TeAsI (P63mc)

This crystal was modelled from TeAsCl (P63mc) by replacing Cl by I.

We optimised the atoms and lattice with plane-wave HSE06+D3 in VASP, keeping the symmetry. We then ran r2SCAN (VASP) on the result. For comparison we relaxed it with r2SCAN+D3(BJ) (our DFT code) and the machine-learned potential MACE-MPA-0+D3(BJ).

Computing times, on virtual CPUs of a shared AMD EPYC server
Method | k-points | One run
HSE06+D3 (VASP) | 3×3×1 | not given
r2SCAN+D3(BJ) (our DFT code) | 8×8×2 | 49 s on 1 CPU
r2SCAN (VASP) | 8×8×2 | not given
TASK (GPAW) | 8×8×2 | not given
DD-r2SCANH (VASP) | 4×4×1 | not given
MACE-MPA-0+D3(BJ) | n/a | under 1 s on 1 CPU
One run is the wall time to compute the 6-atom cell from scratch, at fixed geometry with those k-points, plus any analysis of its bands, orbitals and charges, which differs between methods. One run of DD-r2SCANH (VASP) leaves out the run for its permittivity. Semilocal runs correct the energies, forces and stresses of HSE06+D3 (VASP) for a coarse k-mesh, and a single run's time leaves them out.

Spin-orbit coupling is left out of the properties listed below, though the crystal holds I and Te. The formation energy's elemental references include the I2 molecule. HSE06+D3 (VASP): In tests on layered crystals, this functional mostly had a layer's own lattice within 1%, but put the layers 2 to 3% too far apart. The HSE06+D3 k-mesh is coarse, which can put its gap about 0.1 eV off.

The crystal is hexagonal (P63mc). Its primitive cell in POSCAR format:
TeAsI
1.0
3.4763 2.0071 0
-3.4763 2.0071 0
0 0 13.5916
I As Te
2 2 2
Direct
0 0 0.132
0 0 0.632
0.3333 0.6667 0.9898
0.6667 0.3333 0.4898
0.3333 0.6667 0.3773
0.6667 0.3333 0.8773

Te has 3 As at 2.78 Å.

Property | Method and value
Band gap (eV) | HSE06+D3 gives 1.50, r2SCAN+D3(BJ) gives 1.17, r2SCAN gives 1.18
Formation energy (eV/atom) | r2SCAN+D3(BJ) gives −0.237, MACE-MPA-0+D3(BJ) gives −0.294
Volume per atom (Å³) | HSE06+D3 gives 31.61, r2SCAN+D3(BJ) gives 31.97, MACE-MPA-0+D3(BJ) gives 31.37
Bulk modulus (GPa) | MACE-MPA-0+D3(BJ) gives 28
Harmonic-mean electron mass (m_e) | r2SCAN+D3(BJ) gives 0.249, r2SCAN gives 0.248
Harmonic-mean hole mass (m_e) | r2SCAN+D3(BJ) gives 0.67, r2SCAN gives 0.66

In HSE06+D3 the gap is indirect. rVV10 in our DFT code disagrees on the harmonic-mean electron mass, giving 0.693 m_e.

At 0 K, HSE06+D3 finds no imaginary vibration at the zone centre.